Relaxed structures: TaNbWS6

Sheets with different numbers of layers were taken from layered TaNbWS6, stacked as in the bulk. Each sheet stands free in vacuum, and its atoms and in-plane lattice relaxed.

A sheet of TaNbWS6 (Cm), 1 layer, relaxed in PBE+D3(BJ):
9
Lattice="3.2609 0 0 -1.6304 8.4885 0 0 0 16.1685" pbc="T T F"
S 0 1.948 6.495
S 1.63 4.667 6.509
S 0 7.518 6.543
Nb 0 0.112 8.083
W 1.63 2.807 8.083
Ta 0 5.597 8.083
S 0 7.518 9.622
S 0 1.948 9.67
S 1.63 4.667 9.656

A sheet of TaNbWS6 (Cm), 2 layers, relaxed in PBE+D3(BJ):
18
Lattice="3.2561 0 0 -1.628 8.4766 0 0 0 22.1" pbc="T T F"
S 0 1.946 6.488
S 1.628 4.655 6.499
S 0 7.503 6.528
Nb 0 0.107 8.071
W 1.628 2.801 8.082
Ta 0 5.586 8.073
S 1.628 4.661 9.649
S 0 7.508 9.605
S 0 1.936 9.66
S 0 5.694 12.438
S 1.628 2.789 12.488
S 1.628 8.419 12.451
Ta 1.628 0.866 14.021
Nb 0 3.865 14.022
W 1.628 6.558 14.016
S 1.628 2.785 15.567
S 0 5.702 15.61
S 1.628 8.413 15.6
